Relaxed structures: Rb2Pt3S4

Superlattices of Rb2Pt3S4 and Rb2Pt3Se4 were built with (001) interfaces. Each has n planes of S and then n of Se, and n was varied. Each stands free: its atoms and lattice relaxed, so the two kinds of layer share one in-plane lattice. The two pure crystals are given unstrained, in the same structure.

Rb2Pt3S4 (Fmmm), relaxed in optB88-vdW (SIESTA):
{"group": "Fmmm", "cell": {"a": 6.399, "b": 11.027, "c": 12.589}, "sites": [["Pt", "4a", 0, 0, 0], ["Pt", "8e", 0.25, 0.25, 0], ["Rb", "8i", 0, 0, 0.3497], ["S", "16m", 0, 0.167, 0.1215]]}

Rb2Pt3Se2S2 (Fmm2), 1 + 1 superlattice, relaxed in PBEsol (VASP):
{"group": "Fmm2", "cell": {"a": 6.462, "b": 11.032, "c": 12.997}, "sites": [["Pt", "4a", 0, 0, 0.0058], ["Pt", "8b", 0.25, 0.25, 0.0059], ["Rb", "4a", 0, 0, 0.3475], ["Rb", "4a", 0, 0, 0.642], ["S", "8c", 0, 0.1675, 0.1159], ["Se", "8c", 0, 0.168, 0.8805]]}

Rb2Pt3Se2S2 (Fmm2), 1 + 1 superlattice, relaxed in optB88-vdW (SIESTA):
{"group": "Fmm2", "cell": {"a": 6.457, "b": 11.185, "c": 12.818}, "sites": [["Pt", "4a", 0, 0, 0.9931], ["Pt", "8b", 0.25, 0.25, 0.4929], ["Rb", "4a", 0, 0, 0.3587], ["Rb", "4a", 0, 0, 0.652], ["S", "8c", 0, 0.1665, 0.8777], ["Se", "8c", 0, 0.167, 0.1275]]}

Rb2Pt3Se2S2 (Cmmm), 2 + 2 superlattice, relaxed in PBEsol (VASP):
{"group": "Cmmm", "cell": {"a": 6.464, "b": 11.039, "c": 13.036}, "sites": [["Pt", "2a", 0, 0, 0], ["Pt", "2c", 0, 0.5, 0.5], ["Pt", "4e", 0.25, 0.25, 0], ["Pt", "4f", 0.25, 0.25, 0.5], ["Rb", "4k", 0, 0, 0.3501], ["Rb", "4l", 0, 0.5, 0.1431], ["S", "8n", 0, 0.1675, 0.1111], ["Se", "8n", 0, 0.3321, 0.3767]]}

Rb2Pt3Se2S2 (Cmmm), 2 + 2 superlattice, relaxed in optB88-vdW (SIESTA):
{"group": "Cmmm", "cell": {"a": 6.46, "b": 11.2, "c": 12.825}, "sites": [["Pt", "2a", 0, 0, 0], ["Pt", "2c", 0, 0.5, 0.5], ["Pt", "4e", 0.25, 0.25, 0], ["Pt", "4f", 0.25, 0.25, 0.5], ["Rb", "4k", 0, 0, 0.3499], ["Rb", "4l", 0, 0.5, 0.1419], ["S", "8n", 0, 0.1662, 0.118], ["Se", "8n", 0, 0.3329, 0.3686]]}

Rb2Pt3Se4 (Fmmm), relaxed in optB88-vdW (SIESTA):
{"group": "Fmmm", "cell": {"a": 6.533, "b": 11.436, "c": 12.998}, "sites": [["Pt", "4a", 0, 0, 0], ["Pt", "8e", 0.25, 0.25, 0], ["Rb", "8i", 0, 0, 0.3581], ["Se", "16m", 0, 0.1659, 0.1277]]}
